Relaxed structures: Y4Sc2O9

One point defect at a time was put into Y4Sc2O9: O vacancy (next to 3 Sc and 1 Y); Sc vacancy. The perfect cell has 30 atoms. Its lattice was held, and the atoms relaxed.

Y4Sc2O9 (C2/m), relaxed in HSE06:
{"group": "C2/m", "cell": {"a": 12.806, "b": 3.669, "c": 8.575, "beta": 107.33}, "sites": [["O", "2b", 0, 0.5, 0], ["O", "4i", 0.0113, 0.5, 0.6617], ["O", "4i", 0.1628, 0, 0.3519], ["O", "4i", 0.1704, 0, 0.6946], ["O", "4i", 0.1799, 0, 0.0131], ["Sc", "4i", 0.1974, 0.5, 0.1193], ["Y", "4i", 0.0212, 0, 0.8014], ["Y", "4i", 0.1454, 0.5, 0.5369]]}

Y4Sc2O9 (C2/m), relaxed in PBEsol:
{"group": "C2/m", "cell": {"a": 12.781, "b": 3.63, "c": 8.476, "beta": 106.27}, "sites": [["O", "2b", 0, 0.5, 0], ["O", "4i", 0.0108, 0.5, 0.6612], ["O", "4i", 0.1634, 0, 0.3472], ["O", "4i", 0.1689, 0, 0.6924], ["O", "4i", 0.1795, 0, 0.0122], ["Sc", "4i", 0.1983, 0.5, 0.1241], ["Y", "4i", 0.022, 0, 0.8049], ["Y", "4i", 0.1443, 0.5, 0.5338]]}

Y4Sc2O9 (C2/m), relaxed in r2SCAN:
{"group": "C2/m", "cell": {"a": 12.87, "b": 3.657, "c": 8.553, "beta": 106.75}, "sites": [["O", "2b", 0, 0.5, 0], ["O", "4i", 0.011, 0.5, 0.6614], ["O", "4i", 0.1633, 0, 0.3487], ["O", "4i", 0.1696, 0, 0.6934], ["O", "4i", 0.1797, 0, 0.0128], ["Sc", "4i", 0.1981, 0.5, 0.1226], ["Y", "4i", 0.0218, 0, 0.804], ["Y", "4i", 0.1446, 0.5, 0.5349]]}

A neutral O vacancy (next to 3 Sc and 1 Y) in Y4Sc2O9 (C2/m), 30-atom cell, relaxed in HSE06:
29
Lattice="-6.3997 1.8347 0.2025 0 7.3388 0 2.2947 -3.6694 -8.2624" pbc="T T T"
O -1.84 -1.794 -8.023
O -1.806 1.805 -8.017
Sc -1.814 3.673 -7.182
Sc -1.927 0.008 -7.071
Y 1.568 -0.004 -6.609
Y 1.557 3.668 -6.612
O -0.523 0 -5.719
O -0.596 3.664 -5.665
O 1.377 -1.848 -5.454
O 1.407 1.843 -5.457
O -2.806 1.771 -5.242
O -2.807 5.553 -5.243
Y -0.616 1.812 -4.387
Y -0.617 5.521 -4.382
Y -3.467 -0.005 -3.673
Y -3.464 3.671 -3.66
O -1.238 -0.003 -2.932
O -1.292 3.658 -2.788
O -5.475 3.671 -2.602
O -5.475 7.331 -2.588
O -3.518 1.838 -2.387
O -3.504 5.496 -2.383
Y -5.678 1.836 -1.469
Y -5.68 5.495 -1.435
Sc -2.268 1.89 -0.877
Sc -2.265 5.465 -0.875
O -0.097 1.89 -0.022
O -0.048 5.474 -0.016
O -2.288 7.348 -0.041

A neutral O vacancy (next to 3 Sc and 1 Y) in Y4Sc2O9 (C2/m), 30-atom cell, relaxed in PBEsol:
29
Lattice="-6.3892 1.815 0.1333 0 7.2598 0 2.2042 -3.6299 -8.1845" pbc="T T T"
O -1.897 -1.769 -8.013
O -1.857 1.774 -7.997
Sc -1.865 3.636 -7.148
Sc -2.007 0 -7.022
Y 1.501 0.002 -6.575
Y 1.483 3.633 -6.585
O -0.571 0.005 -5.68
O -0.659 3.629 -5.603
O 1.313 -1.823 -5.407
O 1.342 1.829 -5.407
O -2.849 1.761 -5.252
O -2.848 5.501 -5.266
Y -0.662 1.78 -4.351
Y -0.665 5.486 -4.355
Y -3.527 -0.006 -3.711
Y -3.517 3.627 -3.701
O -1.292 0.005 -2.9
O -5.513 3.637 -2.653
O -1.398 3.592 -2.58
O -5.531 7.241 -2.64
O -3.584 1.812 -2.431
O -3.548 5.437 -2.427
Y -5.687 1.815 -1.489
Y -5.669 5.433 -1.444
Sc -2.259 1.894 -0.974
Sc -2.254 5.383 -0.959
O -2.251 7.269 -0.084
O -0.051 1.864 -0.01
O 0 5.41 -0.001

A neutral O vacancy (next to 3 Sc and 1 Y) in Y4Sc2O9 (C2/m), 30-atom cell, relaxed in r2SCAN:
29
Lattice="-6.433 1.8283 0.1633 0 7.3134 0 2.2564 -3.6567 -8.2496" pbc="T T T"
O -1.878 -1.782 -8.051
O -1.838 1.793 -8.038
Sc -1.849 3.665 -7.194
Sc -1.984 0.004 -7.069
Y 1.538 0.001 -6.619
Y 1.526 3.66 -6.627
O -0.556 0.003 -5.717
O -0.643 3.655 -5.647
O 1.374 1.842 -5.451
O 1.345 -1.838 -5.449
O -2.849 1.769 -5.268
O -2.848 5.541 -5.28
Y -0.649 1.798 -4.38
Y -0.651 5.519 -4.384
Y -3.528 -0.007 -3.711
Y -3.521 3.653 -3.702
O -1.283 0.002 -2.919
O -1.374 3.616 -2.65
O -5.533 3.661 -2.643
O -5.549 7.296 -2.629
O -3.587 1.826 -2.424
O -3.554 5.475 -2.421
Y -5.718 1.828 -1.481
Y -5.704 5.473 -1.44
Sc -2.272 1.904 -0.954
Sc -2.27 5.432 -0.937
O -2.272 7.326 -0.07
O -0.056 1.881 -0.01
O -0.006 5.453 -0.003

A neutral Sc vacancy in Y4Sc2O9 (C2/m), 30-atom cell, spin-polarized, relaxed in HSE06:
29
Lattice="-6.3997 1.8347 0.2025 0 7.3388 0 2.2947 -3.6694 -8.2624" pbc="T T T"
O -2.208 -1.867 -8.013
O -2.207 2.124 -7.84
O -0.288 0.056 -7.482
Sc -1.842 3.879 -6.916
Y 1.722 3.585 -6.673
Y -4.165 1.724 -6.563
O -0.69 -0.039 -6.245
O -0.289 3.639 -5.741
O 1.486 1.631 -5.592
O -4.781 0.009 -5.342
O -2.687 5.119 -5.26
O -2.666 1.873 -4.975
Y -0.493 1.848 -4.447
Y -0.486 5.392 -4.417
Y -3.375 3.619 -3.655
Y -3.334 0.024 -3.607
O -1.087 -0.063 -3.369
O -1.119 3.656 -3.124
O -5.402 3.649 -2.623
O -5.374 7.313 -2.638
O -3.429 1.82 -2.282
O -3.367 5.463 -2.227
Y -5.76 1.793 -1.549
Y -5.76 5.482 -1.489
Sc -2.553 1.952 -0.571
Sc -2.561 5.581 -0.471
O -0.535 2.193 -0.297
O -0.505 5.478 -0.204
O -2.371 7.461 0.031

A neutral Sc vacancy in Y4Sc2O9 (C2/m), 30-atom cell, spin-polarized, relaxed in PBEsol:
29
Lattice="-6.3892 1.815 0.1333 0 7.2598 0 2.2042 -3.6299 -8.1845" pbc="T T T"
O -2.366 -1.928 -7.938
O -2.321 2.044 -7.822
O -0.364 0.004 -7.438
Sc -1.933 3.757 -6.815
Y 1.695 3.621 -6.676
Y -4.274 1.718 -6.596
O -0.642 -0.029 -6.117
O -0.324 3.64 -5.719
O 1.492 1.687 -5.572
O -4.801 0.024 -5.349
O -2.722 5.17 -5.197
O -2.681 1.939 -5.049
Y -0.512 1.846 -4.443
Y -0.513 5.385 -4.405
Y -3.398 3.612 -3.666
Y -3.355 0.014 -3.64
O -1.129 -0.018 -3.324
O -1.16 3.633 -3.103
O -5.424 3.628 -2.692
O -5.398 7.266 -2.693
O -3.464 1.818 -2.29
O -3.43 5.427 -2.26
Y -5.788 1.814 -1.591
Y -5.783 5.454 -1.548
Sc -2.587 1.885 -0.571
Sc -2.598 5.453 -0.507
O -0.521 2.012 -0.279
O -0.542 5.294 -0.257
O -2.395 7.316 0.009

A neutral Sc vacancy in Y4Sc2O9 (C2/m), 30-atom cell, spin-polarized, relaxed in r2SCAN:
29
Lattice="-6.433 1.8283 0.1633 0 7.3134 0 2.2564 -3.6567 -8.2496" pbc="T T T"
O -2.309 -1.909 -7.998
O -2.281 2.082 -7.86
O -0.323 0.021 -7.484
Sc -1.902 3.818 -6.883
Y 1.718 3.62 -6.701
Y -4.248 1.726 -6.611
O -0.678 -0.039 -6.198
O -0.312 3.655 -5.75
O 1.491 1.665 -5.605
O -4.828 0.026 -5.368
O -2.73 5.173 -5.237
O -2.687 1.923 -5.043
Y -0.508 1.854 -4.46
Y -0.508 5.407 -4.423
Y -3.411 3.627 -3.675
Y -3.368 0.015 -3.642
O -1.122 -0.034 -3.353
O -1.152 3.655 -3.118
O -5.447 3.649 -2.674
O -5.42 7.31 -2.68
O -3.465 1.824 -2.295
O -3.423 5.458 -2.253
Y -5.816 1.815 -1.571
Y -5.81 5.485 -1.526
Sc -2.585 1.913 -0.577
Sc -2.596 5.519 -0.496
O -0.527 2.076 -0.29
O -0.531 5.378 -0.245
O -2.399 7.394 0.016
